Crystal record: Bi3AlTe6 (R3m)

Bi3AlTe6 was derived from Bi3InSe6 (R3m) by replacing In by Al, then replacing Se by Te.

The geometry is from r2SCAN+D3(BJ) (our DFT code, 500 eV cutoff) under symmetry constraints. Single-point runs followed with the hybrid HSE06+D3(BJ) (VASP) and TASK (VASP). Values from rVV10 (our DFT code) follow a separate relaxation.

Computing times, on virtual CPUs of a shared AMD EPYC server
Method | k-points | One run
r2SCAN+D3(BJ) (our DFT code) | 8×8×8 | 3.1 min on 2 CPUs
rVV10 (our DFT code) | 8×8×8 | 3.9 min on 1 CPU
r2SCAN+D4 (VASP) | 8×8×8 | not given
TASK (VASP) | 8×8×8 | not given
HSE06+D3(BJ) (VASP) | 4×4×4 | not given
One run is the wall time to compute the 10-atom cell from scratch, at fixed geometry with those k-points, plus any analysis of its bands, orbitals and charges, which differs between methods.

Spin-orbit coupling is left out of the properties listed below, though the crystal holds Bi and Te. TASK is a meta-GGA for band gaps, whose exchange depends strongly on the kinetic energy density, with LDA correlation. The density of states is a broadened average over interpolated bands, and can be 20% or more from the value at the Fermi level itself.

The crystal is trigonal (R3m). Its primitive cell in extended XYZ format, in Å:
10
Lattice="-2.1356 3.699 0 2.1356 3.699 0 -2.1356 -1.233 -20.8638" pbc="T T T"
Te -2.136 3.699 -12.37
Te -2.136 3.699 -18.569
Te 0 4.932 -4.653
Te 0 2.466 -1.613
Te 0 2.466 -8.498
Te 0 2.466 -15.537
Al -2.136 1.233 -16.836
Bi 0 2.466 -20.723
Bi -2.136 3.699 -6.429
Bi -2.136 1.233 -10.613

Property | Method and value
Band gap (eV) | r2SCAN+D3(BJ) gives 0.22, HSE06+D3(BJ) gives 0.41, rVV10 gives 0.00, TASK gives 0.67
Formation energy (eV/atom) | r2SCAN+D3(BJ) gives −0.285, rVV10 gives −0.226
Volume per atom (Å³) | r2SCAN+D3(BJ) gives 32.96, rVV10 gives 34.09
Density of states at E_F (states/eV per atom) | rVV10 gives 0.04
Highest phonon at Γ (cm⁻¹) | r2SCAN+D3(BJ) gives 265, rVV10 gives 239

The tight-binding model GFN1-xTB disagrees on the volume per atom, giving 28.33 Å³.

At 0 K, r2SCAN+D3(BJ) finds no imaginary vibration at the zone centre.